Relaxed structures: NbAl3

Biaxial strain was applied to NbAl3 in the (110) plane. Positive strain is tensile. The atoms and the rest of the lattice relaxed, so that the only stress is the imposed one.

NbAl3 (I4/mmm), relaxed in revTPSS (VASP):
{"group": "I4/mmm", "cell": {"a": 3.828, "c": 8.575}, "sites": [["Al", "2b", 0, 0, 0.5], ["Al", "4d", 0, 0.5, 0.25], ["Nb", "2a", 0, 0, 0]]}

NbAl3 (I4/mmm), relaxed in HISS (our DFT code):
{"group": "I4/mmm", "cell": {"a": 3.818, "c": 8.558}, "sites": [["Al", "2b", 0, 0, 0.5], ["Al", "4d", 0, 0.5, 0.25], ["Nb", "2a", 0, 0, 0]]}

NbAl3 (I4/mmm), -2% biaxial strain in the (110) plane, relaxed in r2SCAN (our DFT code):
{"group": "Fmmm", "cell": {"a": 5.314, "b": 5.452, "c": 8.406}, "sites": [["Al", "4b", 0, 0, 0.5], ["Al", "8f", 0.25, 0.25, 0.25], ["Nb", "4a", 0, 0, 0]]}

NbAl3 (I4/mmm), -2% biaxial strain in the (110) plane, relaxed in PBEsol (our DFT code):
{"group": "Fmmm", "cell": {"a": 5.299, "b": 5.438, "c": 8.397}, "sites": [["Al", "4b", 0, 0, 0.5], ["Al", "8f", 0.25, 0.25, 0.25], ["Nb", "4a", 0, 0, 0]]}

NbAl3 (I4/mmm), -2% biaxial strain in the (110) plane, relaxed in LDA (VASP):
{"group": "Fmmm", "cell": {"a": 5.264, "b": 5.403, "c": 8.35}, "sites": [["Al", "4b", 0, 0, 0.5], ["Al", "8f", 0.25, 0.25, 0.25], ["Nb", "4a", 0, 0, 0]]}

NbAl3 (I4/mmm), -2% biaxial strain in the (110) plane, relaxed in revTPSS (VASP):
{"group": "Fmmm", "cell": {"a": 5.305, "b": 5.443, "c": 8.403}, "sites": [["Al", "4b", 0, 0, 0.5], ["Al", "8f", 0.25, 0.25, 0.25], ["Nb", "4a", 0, 0, 0]]}

NbAl3 (I4/mmm), -2% biaxial strain in the (110) plane, relaxed in HSE06 (our DFT code):
{"group": "Fmmm", "cell": {"a": 5.305, "b": 5.443, "c": 8.414}, "sites": [["Al", "4b", 0, 0, 0.5], ["Al", "8f", 0.25, 0.25, 0.25], ["Nb", "4a", 0, 0, 0]]}

NbAl3 (I4/mmm), -2% biaxial strain in the (110) plane, relaxed in HISS (our DFT code):
{"group": "Fmmm", "cell": {"a": 5.292, "b": 5.428, "c": 8.387}, "sites": [["Al", "4b", 0, 0, 0.5], ["Al", "8f", 0.25, 0.25, 0.25], ["Nb", "4a", 0, 0, 0]]}

NbAl3 (I4/mmm), -1% biaxial strain in the (110) plane, relaxed in r2SCAN (our DFT code):
{"group": "Fmmm", "cell": {"a": 5.368, "b": 5.437, "c": 8.492}, "sites": [["Al", "4b", 0, 0, 0.5], ["Al", "8f", 0.25, 0.25, 0.25], ["Nb", "4a", 0, 0, 0]]}

NbAl3 (I4/mmm), -1% biaxial strain in the (110) plane, relaxed in PBEsol (our DFT code):
{"group": "Fmmm", "cell": {"a": 5.353, "b": 5.422, "c": 8.483}, "sites": [["Al", "4b", 0, 0, 0.5], ["Al", "8f", 0.25, 0.25, 0.25], ["Nb", "4a", 0, 0, 0]]}

NbAl3 (I4/mmm), -1% biaxial strain in the (110) plane, relaxed in LDA (VASP):
{"group": "Fmmm", "cell": {"a": 5.317, "b": 5.386, "c": 8.435}, "sites": [["Al", "4b", 0, 0, 0.5], ["Al", "8f", 0.25, 0.25, 0.25], ["Nb", "4a", 0, 0, 0]]}

NbAl3 (I4/mmm), -1% biaxial strain in the (110) plane, relaxed in revTPSS (VASP):
{"group": "Fmmm", "cell": {"a": 5.359, "b": 5.428, "c": 8.489}, "sites": [["Al", "4b", 0, 0, 0.5], ["Al", "8f", 0.25, 0.25, 0.25], ["Nb", "4a", 0, 0, 0]]}

NbAl3 (I4/mmm), -1% biaxial strain in the (110) plane, relaxed in HSE06 (our DFT code):
{"group": "Fmmm", "cell": {"a": 5.359, "b": 5.427, "c": 8.499}, "sites": [["Al", "4b", 0, 0, 0.5], ["Al", "8f", 0.25, 0.25, 0.25], ["Nb", "4a", 0, 0, 0]]}

NbAl3 (I4/mmm), -1% biaxial strain in the (110) plane, relaxed in HISS (our DFT code):
{"group": "Fmmm", "cell": {"a": 5.346, "b": 5.414, "c": 8.473}, "sites": [["Al", "4b", 0, 0, 0.5], ["Al", "8f", 0.25, 0.25, 0.25], ["Nb", "4a", 0, 0, 0]]}

NbAl3 (I4/mmm), +1% biaxial strain in the (110) plane, relaxed in r2SCAN (our DFT code):
{"group": "Fmmm", "cell": {"a": 5.409, "b": 5.476, "c": 8.663}, "sites": [["Al", "4b", 0, 0, 0.5], ["Al", "8f", 0.25, 0.25, 0.25], ["Nb", "4a", 0, 0, 0]]}

NbAl3 (I4/mmm), +1% biaxial strain in the (110) plane, relaxed in PBEsol (our DFT code):
{"group": "Fmmm", "cell": {"a": 5.394, "b": 5.461, "c": 8.654}, "sites": [["Al", "4b", 0, 0, 0.5], ["Al", "8f", 0.25, 0.25, 0.25], ["Nb", "4a", 0, 0, 0]]}

NbAl3 (I4/mmm), +1% biaxial strain in the (110) plane, relaxed in LDA (VASP):
{"group": "Fmmm", "cell": {"a": 5.357, "b": 5.425, "c": 8.606}, "sites": [["Al", "4b", 0, 0, 0.5], ["Al", "8f", 0.25, 0.25, 0.25], ["Nb", "4a", 0, 0, 0]]}

NbAl3 (I4/mmm), +1% biaxial strain in the (110) plane, relaxed in revTPSS (VASP):
{"group": "Fmmm", "cell": {"a": 5.401, "b": 5.468, "c": 8.66}, "sites": [["Al", "4b", 0, 0, 0.5], ["Al", "8f", 0.25, 0.25, 0.25], ["Nb", "4a", 0, 0, 0]]}

NbAl3 (I4/mmm), +1% biaxial strain in the (110) plane, relaxed in HSE06 (our DFT code):
{"group": "Fmmm", "cell": {"a": 5.4, "b": 5.467, "c": 8.671}, "sites": [["Al", "4b", 0, 0, 0.5], ["Al", "8f", 0.25, 0.25, 0.25], ["Nb", "4a", 0, 0, 0]]}

NbAl3 (I4/mmm), +1% biaxial strain in the (110) plane, relaxed in HISS (our DFT code):
{"group": "Fmmm", "cell": {"a": 5.387, "b": 5.454, "c": 8.644}, "sites": [["Al", "4b", 0, 0, 0.5], ["Al", "8f", 0.25, 0.25, 0.25], ["Nb", "4a", 0, 0, 0]]}

NbAl3 (I4/mmm), +2% biaxial strain in the (110) plane, relaxed in r2SCAN (our DFT code):
{"group": "Fmmm", "cell": {"a": 5.397, "b": 5.531, "c": 8.749}, "sites": [["Al", "4b", 0, 0, 0.5], ["Al", "8f", 0.25, 0.25, 0.25], ["Nb", "4a", 0, 0, 0]]}

NbAl3 (I4/mmm), +2% biaxial strain in the (110) plane, relaxed in PBEsol (our DFT code):
{"group": "Fmmm", "cell": {"a": 5.381, "b": 5.515, "c": 8.74}, "sites": [["Al", "4b", 0, 0, 0.5], ["Al", "8f", 0.25, 0.25, 0.25], ["Nb", "4a", 0, 0, 0]]}

NbAl3 (I4/mmm), +2% biaxial strain in the (110) plane, relaxed in LDA (VASP):
{"group": "Fmmm", "cell": {"a": 5.344, "b": 5.478, "c": 8.691}, "sites": [["Al", "4b", 0, 0, 0.5], ["Al", "8f", 0.25, 0.25, 0.25], ["Nb", "4a", 0, 0, 0]]}

NbAl3 (I4/mmm), +2% biaxial strain in the (110) plane, relaxed in revTPSS (VASP):
{"group": "Fmmm", "cell": {"a": 5.389, "b": 5.522, "c": 8.746}, "sites": [["Al", "4b", 0, 0, 0.5], ["Al", "8f", 0.25, 0.25, 0.25], ["Nb", "4a", 0, 0, 0]]}

NbAl3 (I4/mmm), +2% biaxial strain in the (110) plane, relaxed in HSE06 (our DFT code):
{"group": "Fmmm", "cell": {"a": 5.388, "b": 5.521, "c": 8.757}, "sites": [["Al", "4b", 0, 0, 0.5], ["Al", "8f", 0.25, 0.25, 0.25], ["Nb", "4a", 0, 0, 0]]}

NbAl3 (I4/mmm), +2% biaxial strain in the (110) plane, relaxed in HISS (our DFT code):
{"group": "Fmmm", "cell": {"a": 5.375, "b": 5.508, "c": 8.73}, "sites": [["Al", "4b", 0, 0, 0.5], ["Al", "8f", 0.25, 0.25, 0.25], ["Nb", "4a", 0, 0, 0]]}

NbAl3 (I4/mmm), +2% biaxial strain in the (110) plane, other dimensions held, relaxed in r2SCAN (our DFT code):
{"group": "Fmmm", "cell": {"a": 5.422, "b": 5.531, "c": 8.749}, "sites": [["Al", "4b", 0, 0, 0.5], ["Al", "8f", 0.25, 0.25, 0.25], ["Nb", "4a", 0, 0, 0]]}

NbAl3 (I4/mmm), +2% biaxial strain in the (110) plane, other dimensions held, relaxed in PBEsol (our DFT code):
{"group": "Fmmm", "cell": {"a": 5.407, "b": 5.515, "c": 8.74}, "sites": [["Al", "4b", 0, 0, 0.5], ["Al", "8f", 0.25, 0.25, 0.25], ["Nb", "4a", 0, 0, 0]]}

NbAl3 (I4/mmm), +2% biaxial strain in the (110) plane, other dimensions held, relaxed in LDA (VASP):
{"group": "Fmmm", "cell": {"a": 5.371, "b": 5.478, "c": 8.691}, "sites": [["Al", "4b", 0, 0, 0.5], ["Al", "8f", 0.25, 0.25, 0.25], ["Nb", "4a", 0, 0, 0]]}

NbAl3 (I4/mmm), +2% biaxial strain in the (110) plane, other dimensions held, relaxed in revTPSS (VASP):
{"group": "Fmmm", "cell": {"a": 5.414, "b": 5.522, "c": 8.746}, "sites": [["Al", "4b", 0, 0, 0.5], ["Al", "8f", 0.25, 0.25, 0.25], ["Nb", "4a", 0, 0, 0]]}

NbAl3 (I4/mmm), +2% biaxial strain in the (110) plane, other dimensions held, relaxed in HSE06 (our DFT code):
{"group": "Fmmm", "cell": {"a": 5.413, "b": 5.521, "c": 8.757}, "sites": [["Al", "4b", 0, 0, 0.5], ["Al", "8f", 0.25, 0.25, 0.25], ["Nb", "4a", 0, 0, 0]]}

NbAl3 (I4/mmm), +2% biaxial strain in the (110) plane, other dimensions held, relaxed in HISS (our DFT code):
{"group": "Fmmm", "cell": {"a": 5.4, "b": 5.508, "c": 8.73}, "sites": [["Al", "4b", 0, 0, 0.5], ["Al", "8f", 0.25, 0.25, 0.25], ["Nb", "4a", 0, 0, 0]]}
